Crystal record: Sr4Ag3AuP2Sb2 (Imm2)

Sr4Ag3AuP2Sb2 was derived from Sr2Ag2PSb (P3m1) by replacing 25% of the Ag by Au in an ordered pattern.

The DFT code relaxed the cell in r2SCAN, with the DFT code's soft PAW datasets, plane waves to 500 eV, Gaussian smearing of 0.1 eV. A copy was also relaxed with the hybrid HSE06, PBEsol and the machine-learned potential PET-OMAD-S.

Computing times, on virtual CPUs of a shared AMD EPYC server
Method | k-points | One run
r2SCAN | 6×6×6 | 3.5 min on 1 CPU
PBEsol | 6×6×6 | 2.2 min on 1 CPU
HSE06 | 6×6×6 | 2.4 min on 12 CPUs
HSE12s | 6×6×6 | 2 min on 12 CPUs
PET-OMAD-S | n/a | under 1 s on 1 CPU
One run is the wall time to compute the 12-atom cell from scratch, at fixed geometry with those k-points, plus any analysis of its bands, orbitals and charges, which differs between methods.

The formation energy's elemental references include orthorhombic P. HSE06 tends to make a metal's bands too wide and its moments too large, so a GGA is often nearer to measurement. The density of states is a broadened average over interpolated bands, and can be 20% or more from the value at the Fermi level itself.

The crystal is orthorhombic (Imm2). Its primitive cell in extended XYZ format, in Å:
12
Lattice="-4.5964 0 0 0 7.9555 0 2.2982 -3.9777 -8.5355" pbc="T T T"
P 0 -2.637 -6.506
P -2.298 1.31 -6.506
Sr -2.298 -3.944 -8.533
Sr 0 -0.031 -8.518
Sr -2.298 4.012 -4.479
Sr 0 -0.031 -4.494
Au -2.298 -1.325 -6.506
Ag 0 2.638 -6.506
Ag 0 5.305 -2.215
Ag -2.298 1.327 -2.262
Sb -2.298 6.631 -2.183
Sb 0 2.653 -2.293

At 0 K, r2SCAN finds no imaginary vibration at the zone centre. Its r2SCAN energy of mixing from Sr2Ag2PSb and Sr2Au2PSb in the P-6m2 structure is +5 meV/atom.

Property | r2SCAN | HSE06 | PBEsol | PET-OMAD-S
Formation energy (eV/atom) | −0.876 | −0.835 | −0.770 | −0.767
Volume per atom (Å³) | 26.01 | 26.09 | 25.06 | 25.09
Bulk modulus (GPa) | n/a | n/a | 56 | 54
Density of states within 0.4 eV of E_F (states/eV per atom) | 0.07 | 0.03 | 0.16 | n/a
Shear modulus (GPa) | n/a | n/a | 32 | 33
Debye temperature from elasticity (K) | n/a | n/a | 253 | 254

It has no band gap in r2SCAN. It has none in HSE06 or HSE12s either.